Relaxed structures: Ni2InSn

In Ni2InSn at 4 GPa, every Ni atom was replaced by Co or Au. Each began in the structure of Ni2InSn, and the atoms and the lattice relaxed at 4 GPa within its symmetry.

Co2InSn (P4mm), at 4 GPa, spin-polarized, relaxed in PBEsol:
{"group": "P4mm", "cell": {"a": 3.366, "c": 5.428}, "sites": [["Co", "1a", 0, 0, 0.6408], ["Co", "1b", 0.5, 0.5, 0.3607], ["In", "1a", 0, 0, 0.1698], ["Sn", "1b", 0.5, 0.5, 0.8287]]}

Au2InSn (P4mm), at 4 GPa, relaxed in PBEsol:
{"group": "P4mm", "cell": {"a": 3.895, "c": 5.451}, "sites": [["Au", "1a", 0, 0, 0.6863], ["Au", "1b", 0.5, 0.5, 0.3141], ["In", "1a", 0, 0, 0.1867], ["Sn", "1b", 0.5, 0.5, 0.8129]]}
